Crystal record: Y2Mg3Si2 (C2/m)

This crystal was modelled from Y2Al3Si2 (C2/m) by replacing Al by Mg.

r2SCAN: meta-GGA DFT, gave the structure
PBEsol: plane-wave DFT, relaxed for itself
PET-OMat-S: machine-learned potential, relaxed for itself

Computing times, on virtual CPUs of a shared AMD EPYC server
Method | k-points | One run
r2SCAN | 11×11×6 | 1.8 min on 1 CPU
PBEsol | 11×11×6 | 53 s on 1 CPU
r2SCAN+rVV10 | 11×11×6 | 66 s on 1 CPU
PET-OMat-S | n/a | under 1 s on 1 CPU
One run is the wall time to compute the 7-atom cell from scratch, at fixed geometry with those k-points, plus any analysis of its bands, orbitals and charges, which differs between methods.

The density of states is a broadened average over interpolated bands, and can be 20% or more from the value at the Fermi level itself.

Monoclinic, C2/m (No. 12), with a = 10.518 Å, b = 4.235 Å, c = 7.008 Å, β = 98.0°
Mg 2a (0, 0, 0), 4i (0.3177, 0, 0.143)
Si 4i (0.0832, 0, 0.636)
Y 4i (0.6275, 0, 0.358)

Property | Method and value
Formation energy (eV/atom) | r2SCAN gives −0.496, PBEsol gives −0.492, PET-OMat-S gives −0.458
Volume per atom (Å³) | r2SCAN gives 22.08, PBEsol gives 21.53, PET-OMat-S gives 22.01
Bulk modulus (GPa) | r2SCAN gives 65, PBEsol gives 65, PET-OMat-S gives 59
Density of states at E_F (states/eV per atom) | r2SCAN gives 0.49, PBEsol gives 0.52
Shear modulus (GPa) | r2SCAN gives 49, PBEsol gives 48, PET-OMat-S gives 41
Debye temperature from elasticity (K) | r2SCAN gives 453, PBEsol gives 445, PET-OMat-S gives 416
Highest phonon at Γ (cm⁻¹) | PBEsol gives 389, PET-OMat-S gives 385

It has no band gap in r2SCAN, and the states at the Fermi level are mainly Y d.

At 0 K, PBEsol finds no imaginary vibration at the zone centre.